Relaxed structures: CdHg5SeTe5

One point defect at a time was put into CdHg5SeTe5: Te vacancy (site 1 of 5); Te vacancy (site 5 of 5); Se-on-Hg antisite (site 4 of 5). The perfect cell has 24 atoms. Its lattice was held, and the atoms relaxed.

CdHg5SeTe5 (P1), relaxed in PBEsol:
24
Lattice="0.0005 9.1197 -0.0005 -2.6331 -4.5604 7.4355 11.842 -2.2793 -0.002" pbc="T T T"
Te 4.834 2.281 0.268
Te 4.834 6.841 0.268
Cd 7.486 -2.281 1.247
Cd 7.486 2.279 1.247
Te 0.447 2.279 1.553
Te 0.447 6.839 1.553
Hg 3.101 2.278 2.452
Hg 3.101 6.838 2.452
Te 7.908 -0.002 2.826
Te 7.908 4.558 2.826
Hg -1.282 -2.279 3.806
Hg -1.282 2.281 3.805
Te 3.458 -0.002 4.039
Te 3.458 4.557 4.038
Hg 6.085 -4.557 4.976
Hg 6.085 0.002 4.975
Se -0.894 -0.001 5.245
Se -0.894 4.559 5.244
Hg 1.602 0.002 6.166
Hg 1.603 4.562 6.166
Te 6.622 -2.279 6.513
Te 6.622 2.281 6.512
Hg -2.532 0 7.37
Hg -2.532 4.56 7.37

A neutral Te vacancy (site 1 of 5) in CdHg5SeTe5 (P1), 24-atom cell, relaxed in PBEsol:
23
Lattice="0.0005 9.1197 -0.0005 -2.6331 -4.5604 7.4355 11.842 -2.2793 -0.002" pbc="T T T"
Te 4.824 2.189 0.217
Te 4.716 6.675 0.2
Cd 7.531 1.943 1.084
Cd 7.172 -2.317 1.54
Te 0.464 2.13 1.488
Te 0.413 6.646 1.485
Hg 3.028 -2.252 2.501
Hg 3.131 1.927 2.462
Te 7.92 4.36 2.708
Te 7.667 -0.047 3.026
Hg 10.366 -0.257 3.584
Hg -1.294 -2.325 3.807
Te 3.425 4.396 3.892
Te 3.854 -0.153 4.124
Hg 6.022 -4.137 4.684
Se -0.815 4.398 5.052
Se -0.855 -0.101 5.199
Hg 1.73 -0.159 5.899
Hg 1.708 4.469 6.126
Te 6.568 -2.052 6.358
Hg 5.897 2.442 6.365
Hg 9.176 -2.513 7.203
Hg -1.913 4.376 7.397

A neutral Te vacancy (site 5 of 5) in CdHg5SeTe5 (P1), 24-atom cell, relaxed in PBEsol:
23
Lattice="0.0005 9.1197 -0.0005 -2.6331 -4.5604 7.4355 11.842 -2.2793 -0.002" pbc="T T T"
Te 4.806 2.414 0.069
Te 4.837 6.928 0.223
Cd 7.504 2.485 1.004
Cd 7.534 -2.176 1.186
Te 0.323 6.628 1.33
Hg 0.53 1.548 1.983
Hg 2.902 -2.078 2.254
Hg 3.572 2.442 2.524
Te 7.862 0.186 2.686
Te 7.885 4.677 2.757
Hg -1.218 -1.65 3.44
Te 3.519 0.068 3.975
Te 3.373 4.77 3.978
Hg 10.261 0.077 4.13
Hg 6.017 -4.115 4.886
Hg 6.19 0.041 5.027
Se -0.955 4.749 5.09
Se -1.031 0.109 5.34
Hg 1.516 0.227 5.964
Hg 1.466 4.566 6.128
Te 6.546 2.526 6.353
Te 6.919 -2.134 6.564
Hg 9.181 1.912 7.035

A neutral Te vacancy (site 5 of 5) in CdHg5SeTe5 (P1), 24-atom cell, relaxed in r2SCAN:
23
Lattice="0.0005 9.213 -0.0003 -2.6619 -4.6069 7.5035 11.9552 -2.3026 -0.0077" pbc="T T T"
Te 4.882 2.427 0.023
Te 4.9 6.925 0.267
Cd 7.597 2.464 1.028
Cd 7.655 -2.223 1.194
Te 0.331 6.687 1.382
Hg 0.465 1.856 1.821
Hg 2.934 7.065 2.314
Hg 3.687 2.502 2.499
Te 7.92 0.153 2.74
Te 7.988 4.703 2.776
Hg -1.195 -1.553 3.439
Te 3.58 0.087 3.958
Te 3.347 4.763 4.047
Hg 10.311 0.074 4.209
Hg 6.014 -4.09 4.828
Hg 6.232 0.036 5.164
Se -0.966 4.758 5.187
Se -1.02 0.116 5.407
Hg 1.563 0.256 5.923
Hg 1.408 4.533 6.326
Te 6.615 2.569 6.395
Te 6.97 -2.213 6.608
Hg 9.233 1.868 7.098

A neutral Se-on-Hg antisite (site 4 of 5) in CdHg5SeTe5 (P1), 24-atom cell, relaxed in PBEsol:
24
Lattice="0.0005 9.1197 -0.0005 -2.6331 -4.5604 7.4355 11.842 -2.2793 -0.002" pbc="T T T"
Te 4.983 1.991 0.207
Te 4.77 6.833 0.368
Cd 7.486 -2.204 1.238
Cd 7.451 2.476 1.365
Te 0.374 6.856 1.495
Te 0.596 2.27 1.566
Hg 3.366 2.412 2.358
Hg 2.934 -2.001 2.548
Te 7.932 0.068 2.796
Te 7.818 4.715 2.964
Hg -1.262 2.044 3.694
Hg -1.308 -2.119 3.783
Te 3.402 4.643 4.036
Te 3.425 0.182 4.151
Hg 6.09 -0.032 4.9
Se -1.087 4.502 5.003
Hg 6.025 -4.488 5.207
Se -0.738 -0.012 5.328
Se 1.329 3.863 5.617
Hg 1.78 -0.165 6.488
Te 6.633 2.26 6.516
Te 6.629 -2.174 6.627
Hg -2.467 -4.487 7.323
Hg -2.492 -0.075 7.341
